Relaxed structures: K2SiF6

In K2SiF6, every K atom was replaced by Rb, Ag or Cs. Each began in the structure of K2SiF6, and the atoms and the lattice relaxed within its symmetry.

K2SiF6 (Fm-3m), relaxed in MS2 (GPAW):
{"group": "Fm-3m", "cell": {"a": 8.075}, "sites": [["F", "24e", 0, 0, 0.2119], ["K", "8c", 0.25, 0.25, 0.25], ["Si", "4a", 0, 0, 0]]}

K2SiF6 (Fm-3m), relaxed in PBEsol+D3 (SIESTA):
{"group": "Fm-3m", "cell": {"a": 7.925}, "sites": [["F", "24e", 0, 0, 0.2162], ["K", "8c", 0.25, 0.25, 0.25], ["Si", "4a", 0, 0, 0]]}

Rb2SiF6 (Fm-3m), relaxed in MS2 (GPAW):
{"group": "Fm-3m", "cell": {"a": 8.452}, "sites": [["F", "24e", 0, 0, 0.2026], ["Rb", "8c", 0.25, 0.25, 0.25], ["Si", "4a", 0, 0, 0]]}

Rb2SiF6 (Fm-3m), relaxed in PBEsol+D3 (SIESTA):
{"group": "Fm-3m", "cell": {"a": 8.233}, "sites": [["F", "24e", 0, 0, 0.2085], ["Rb", "8c", 0.25, 0.25, 0.25], ["Si", "4a", 0, 0, 0]]}

Ag2SiF6 (Fm-3m), unstable to distortion according to a learned potential, relaxed in MS2 (GPAW):
{"group": "Fm-3m", "cell": {"a": 7.691}, "sites": [["Ag", "8c", 0.25, 0.25, 0.25], ["F", "24e", 0, 0, 0.2224], ["Si", "4a", 0, 0, 0]]}

Ag2SiF6 (Fm-3m), unstable to distortion according to a learned potential, relaxed in PBEsol+D3 (SIESTA):
{"group": "Fm-3m", "cell": {"a": 7.56}, "sites": [["Ag", "8c", 0.25, 0.25, 0.25], ["F", "24e", 0, 0, 0.2267], ["Si", "4a", 0, 0, 0]]}

Cs2SiF6 (Fm-3m), relaxed in MS2 (GPAW):
{"group": "Fm-3m", "cell": {"a": 8.9}, "sites": [["Cs", "8c", 0.25, 0.25, 0.25], ["F", "24e", 0, 0, 0.1927], ["Si", "4a", 0, 0, 0]]}

Cs2SiF6 (Fm-3m), relaxed in PBEsol+D3 (SIESTA):
{"group": "Fm-3m", "cell": {"a": 8.659}, "sites": [["Cs", "8c", 0.25, 0.25, 0.25], ["F", "24e", 0, 0, 0.1985], ["Si", "4a", 0, 0, 0]]}

Rb2SiF6 (Fm-3m), held on the lattice of K2SiF6, relaxed in PBEsol (VASP):
{"group": "Fm-3m", "cell": {"a": 8.072}, "sites": [["F", "24e", 0, 0, 0.2113], ["Rb", "8c", 0.25, 0.25, 0.25], ["Si", "4a", 0, 0, 0]]}

Rb2SiF6 (Fm-3m), held on the lattice of K2SiF6, relaxed in MS2 (GPAW):
{"group": "Fm-3m", "cell": {"a": 8.075}, "sites": [["F", "24e", 0, 0, 0.2115], ["Rb", "8c", 0.25, 0.25, 0.25], ["Si", "4a", 0, 0, 0]]}

Rb2SiF6 (Fm-3m), held on the lattice of K2SiF6, relaxed in PBEsol+D3 (SIESTA):
{"group": "Fm-3m", "cell": {"a": 7.925}, "sites": [["F", "24e", 0, 0, 0.2158], ["Rb", "8c", 0.25, 0.25, 0.25], ["Si", "4a", 0, 0, 0]]}
